Cubic LiIr2 from first principles

This crystal was modelled from NdPt2 (Fd-3m) by replacing Pt by Ir, then replacing Nd by Li.

Structure relaxed by PBEsol in our DFT code. Also run on that structure: PBEsol+SOC (VASP). Relaxed separately: the hybrid HSE06 (our DFT code) and the machine-learned potential MACE-MPA-0.

Computing times, on virtual CPUs of a shared AMD EPYC server
Method | k-points | One run
PBEsol (our DFT code) | 9×9×9 | 14 s on 1 CPU
PBEsol+SOC (VASP) | 9×9×9 | not given
rMS-RPBEl (VASP) | 9×9×9 | not given
r2SCAN (VASP) | 9×9×9 | not given
HSE06 (our DFT code) | 7×7×7 | 62 s on 6 CPUs
MACE-MPA-0 | n/a | under 1 s on 1 CPU
One run is the wall time to compute the 6-atom cell from scratch, at fixed geometry with those k-points, plus any analysis of its bands, orbitals and charges, which differs between methods.

A machine-learned potential finds that this structure, once disturbed, distorts and gains at least 46 meV per atom. PBEsol: This metal's phonons change too much with the k-mesh or smearing to give. HSE06 tends to make a metal's bands too wide and its moments too large, so a GGA is often nearer to measurement. The density of states is a broadened average over interpolated bands, and can be 20% or more from the value at the Fermi level itself.

The crystal is cubic (Fd-3m). Its primitive cell in POSCAR format:
LiIr2
1.0
0 3.615 3.615
3.615 0 3.615
3.615 3.615 0
Li Ir
2 4
Direct
0.75 0.75 0.75
0.5 0.5 0.5
0.125 0.125 0.125
0.625 0.125 0.125
0.125 0.125 0.625
0.125 0.625 0.125

Property | Method and value
Formation energy (eV/atom) | PBEsol gives 0.220, HSE06 gives 0.186, MACE-MPA-0 gives 0.114
Volume per atom (Å³) | PBEsol gives 15.75, HSE06 gives 15.73, MACE-MPA-0 gives 15.98
Bulk modulus (GPa) | HSE06 gives 188, MACE-MPA-0 gives 127
Density of states at E_F (states/eV per atom) | PBEsol gives 1.65, HSE06 gives 0.62, PBEsol+SOC gives 1.00
Shear modulus (GPa) | HSE06 gives 55, MACE-MPA-0 gives 41
Debye temperature from elasticity (K) | HSE06 gives 267, MACE-MPA-0 gives 231

It has no band gap in PBEsol, and the states at the Fermi level are mainly Ir d. It has none in HSE06 either.

At 0 K, PBEsol finds almost no stiffness against one strain. In PBEsol it is unstable against its elements.